Computed properties of KC2O2 (C2/m)

This crystal was modelled from CsC2O2 (C2/m) by replacing Cs by K.

We optimised the atoms and lattice with plane-wave PBEsol in our DFT code, keeping the symmetry. We then ran the hybrid HSE06 (VASP) and the hybrid HISS+SOC (our DFT code) on the result.

Computing times, on virtual CPUs of a shared AMD EPYC server
Method | k-points | One run
PBEsol (our DFT code) | 4×4×5 | 20 s on 1 CPU
HSE06 (VASP) | 2×2×3 | not given
HISS+SOC (our DFT code) | 2×2×3 | 2.2 min on 1 CPU
HSE06+BSE (VASP) | 5×5×7 | not given
One run is the wall time to compute the 10-atom cell from scratch, at fixed geometry with those k-points, plus any analysis of its bands, orbitals and charges, which differs between methods. The time of a method with +BSE in its name includes its semilocal bands and screening, but not the run whose gap it borrows.

The cell's proportions changed by 44% as it relaxed. The formation energy's elemental references include diamond-cubic C. HISS is a doubly range-separated hybrid on PBE, with exact exchange only at middle range.

Band gap (eV): PBEsol gives 2.68, HSE06 gives 4.24, HISS+SOC gives 4.60
Formation energy (eV/atom): PBEsol gives −1.089
Volume per atom (Å³): PBEsol gives 16.13
Mean static permittivity: PBEsol gives 5.2
Bulk modulus (GPa): PBEsol gives 16
Harmonic-mean electron mass (m_e): PBEsol gives 4.256

In PBEsol the gap is direct; the valence edge is mainly O p and C p; the conduction edge is mainly C p and O p. Local-orbital LDA in the program CP2K has no result, as its relaxation didn't settle in 14 steps. r2SCAN in our DFT code has no result, as its relaxation didn't settle in 14 steps. Excitons were added by the Bethe-Salpeter equation (HSE06+BSE, in VASP), on PBEsol bands moved rigidly to the gap of HSE06. In tests, such excitons' binding energies lay up to 35% above those of published calculations. The ions are held still. In a polar crystal their screening weakens the real binding, at times severalfold if it is well under 1 eV. In HSE06+BSE, the lowest direct exciton's binding energy is 3.10 eV. The binding energy counts from the smallest direct gap, and that exciton is dark or weak.

At 0 K, PBEsol finds no imaginary vibration at the zone centre, though PBEsol in the program VASP finds almost no stiffness against one strain.

The crystal is monoclinic (C2/m). Its primitive cell in fractional coordinates:
a, b, c = 7.098, 7.098, 3.876 Å; α, β, γ = 81.9°, 81.9°, 56.82°
C 0.6671 0.4487 0.9215
C 0.3329 0.5513 0.0785
C 0.5513 0.3329 0.0785
C 0.4487 0.6671 0.9215
O 0.8668 0.3919 0.8264
O 0.1332 0.6081 0.1736
O 0.6081 0.1332 0.1736
O 0.3919 0.8668 0.8264
K 0.182 0.182 0.3059
K 0.818 0.818 0.6941